Relaxed structures: Cr2GaC

The amount of N in Cr2GaC was varied, by putting it in place of one C atom in cells of 32 and 16 atoms. In each cell the atoms and the lattice relaxed.

N substituting for C in Cr2GaC (P63/mmc), 12.5% N, relaxed in r2SCAN (VASP):
{"group": "P-3m1", "cell": {"a": 5.71, "c": 12.4}, "sites": [["C", "1a", 0, 0, 0], ["C", "3e", 0, 0.5, 0], ["C", "3f", 0, 0.5, 0.5], ["Cr", "2d", "1/3", "2/3", 0.5857], ["Cr", "2d", "1/3", "2/3", 0.9146], ["Cr", "6i", 0.1657, 0.3314, 0.4154], ["Cr", "6i", 0.1667, 0.3334, 0.0853], ["Ga", "2d", "1/3", "2/3", 0.2506], ["Ga", "6i", 0.1664, 0.3329, 0.7501], ["N", "1b", 0, 0, 0.5]]}

N substituting for C in Cr2GaC (P63/mmc), 12.5% N, relaxed in PBEsol (VASP):
{"group": "P-3m1", "cell": {"a": 5.67, "c": 12.364}, "sites": [["C", "1a", 0, 0, 0], ["C", "3e", 0, 0.5, 0], ["C", "3f", 0, 0.5, 0.5], ["Cr", "2d", "1/3", "2/3", 0.5852], ["Cr", "2d", "1/3", "2/3", 0.9151], ["Cr", "6i", 0.1654, 0.3309, 0.416], ["Cr", "6i", 0.1667, 0.3334, 0.0849], ["Ga", "2d", "1/3", "2/3", 0.2508], ["Ga", "6i", 0.1666, 0.3331, 0.7501], ["N", "1b", 0, 0, 0.5]]}

N substituting for C in Cr2GaC (P63/mmc), 25% N, relaxed in r2SCAN (VASP):
16
Lattice="2.8592 0 0 -1.4296 2.4762 0 0 0 24.7533" pbc="T T T"
C 0 0 0.003
Cr 0 1.651 1.056
Ga 1.43 0.825 3.104
Cr 0 1.651 5.168
N 0 0 6.188
Cr 1.43 0.825 7.208
Ga 0 1.651 9.272
Cr 1.43 0.825 11.321
C 0 0 12.374
Cr 0 1.651 13.432
Ga 1.43 0.825 15.469
Cr 0 1.651 17.506
C 0 0 18.565
Cr 1.43 0.825 19.624
Ga 0 1.651 21.661
Cr 1.43 0.825 23.698

N substituting for C in Cr2GaC (P63/mmc), 25% N, relaxed in PBEsol (VASP):
16
Lattice="2.8398 0 0 -1.4199 2.4594 0 0 0 24.6638" pbc="T T T"
C 0 0 0.01
Cr 0 1.64 1.056
Ga 1.42 0.82 3.102
Cr 0 1.64 5.164
N 0 0 6.166
Cr 1.42 0.82 7.168
Ga 0 1.64 9.23
Cr 1.42 0.82 11.276
C 0 0 12.321
Cr 0 1.64 13.371
Ga 1.42 0.82 15.409
Cr 0 1.64 17.447
C 0 0 18.498
Cr 1.42 0.82 19.548
Ga 0 1.64 21.586
Cr 1.42 0.82 23.625

N substituting for C in Cr2GaC (P63/mmc), 25% N, relaxed in LDA (GPAW):
16
Lattice="2.8252 0 0 -1.4126 2.4467 0 0 0 24.3917" pbc="T T T"
C 0 0 0.013
Cr 0 1.631 1.048
Ga 1.413 0.816 3.07
Cr 0 1.631 5.108
N 0 0 6.098
Cr 1.413 0.816 7.088
Ga 0 1.631 9.126
Cr 1.413 0.816 11.148
C 0 0 12.183
Cr 0 1.631 13.223
Ga 1.413 0.816 15.239
Cr 0 1.631 17.254
C 0 0 18.294
Cr 1.413 0.816 19.333
Ga 0 1.631 21.349
Cr 1.413 0.816 23.364
